Relaxed structures: MgLa2SiO6

In MgLa2SiO6, every Si atom was replaced by Ti or Ge. Each began in the structure of MgLa2SiO6, and the atoms and the lattice relaxed within its symmetry.

MgLa2SiO6 (P4/mmm), unstable to distortion according to a learned potential, relaxed in PBEsol (VASP):
{"group": "P4/mmm", "cell": {"a": 3.812, "c": 7.51}, "sites": [["La", "2h", 0.5, 0.5, 0.2645], ["Mg", "1b", 0, 0, 0.5], ["O", "2e", 0, 0.5, 0.5], ["O", "2f", 0, 0.5, 0], ["O", "2g", 0, 0, 0.2251], ["Si", "1a", 0, 0, 0]]}

MgLa2SiO6 (P4/mmm), unstable to distortion according to a learned potential, relaxed in AM05 (Quantum ESPRESSO):
{"group": "P4/mmm", "cell": {"a": 3.823, "c": 7.53}, "sites": [["La", "2h", 0.5, 0.5, 0.2642], ["Mg", "1b", 0, 0, 0.5], ["O", "2e", 0, 0.5, 0.5], ["O", "2f", 0, 0.5, 0], ["O", "2g", 0, 0, 0.2244], ["Si", "1a", 0, 0, 0]]}

MgLa2TiO6 (P4/mmm), unstable to distortion according to a learned potential, relaxed in r2SCAN (VASP):
{"group": "P4/mmm", "cell": {"a": 3.901, "c": 7.874}, "sites": [["La", "2h", 0.5, 0.5, 0.2749], ["Mg", "1b", 0, 0, 0.5], ["O", "2e", 0, 0.5, 0.5], ["O", "2f", 0, 0.5, 0], ["O", "2g", 0, 0, 0.2425], ["Ti", "1a", 0, 0, 0]]}

MgLa2TiO6 (P4/mmm), unstable to distortion according to a learned potential, relaxed in PBEsol (VASP):
{"group": "P4/mmm", "cell": {"a": 3.882, "c": 7.832}, "sites": [["La", "2h", 0.5, 0.5, 0.2747], ["Mg", "1b", 0, 0, 0.5], ["O", "2e", 0, 0.5, 0.5], ["O", "2f", 0, 0.5, 0], ["O", "2g", 0, 0, 0.2427], ["Ti", "1a", 0, 0, 0]]}

MgLa2GeO6 (P4/mmm), unstable to distortion according to a learned potential, relaxed in r2SCAN (VASP):
{"group": "P4/mmm", "cell": {"a": 3.88, "c": 7.699}, "sites": [["Ge", "1a", 0, 0, 0], ["La", "2h", 0.5, 0.5, 0.2692], ["Mg", "1b", 0, 0, 0.5], ["O", "2e", 0, 0.5, 0.5], ["O", "2f", 0, 0.5, 0], ["O", "2g", 0, 0, 0.2345]]}

MgLa2GeO6 (P4/mmm), unstable to distortion according to a learned potential, relaxed in AM05 (Quantum ESPRESSO):
{"group": "P4/mmm", "cell": {"a": 3.88, "c": 7.688}, "sites": [["Ge", "1a", 0, 0, 0], ["La", "2h", 0.5, 0.5, 0.2691], ["Mg", "1b", 0, 0, 0.5], ["O", "2e", 0, 0.5, 0.5], ["O", "2f", 0, 0.5, 0], ["O", "2g", 0, 0, 0.2349]]}

MgLa2TiO6 (P4/mmm), held on the lattice of MgLa2SiO6, relaxed in r2SCAN (VASP):
{"group": "P4/mmm", "cell": {"a": 3.828, "c": 7.534}, "sites": [["La", "2h", 0.5, 0.5, 0.2722], ["Mg", "1b", 0, 0, 0.5], ["O", "2e", 0, 0.5, 0.5], ["O", "2f", 0, 0.5, 0], ["O", "2g", 0, 0, 0.2455], ["Ti", "1a", 0, 0, 0]]}

MgLa2TiO6 (P4/mmm), held on the lattice of MgLa2SiO6, relaxed in PBEsol (VASP):
{"group": "P4/mmm", "cell": {"a": 3.812, "c": 7.51}, "sites": [["La", "2h", 0.5, 0.5, 0.2719], ["Mg", "1b", 0, 0, 0.5], ["O", "2e", 0, 0.5, 0.5], ["O", "2f", 0, 0.5, 0], ["O", "2g", 0, 0, 0.2455], ["Ti", "1a", 0, 0, 0]]}
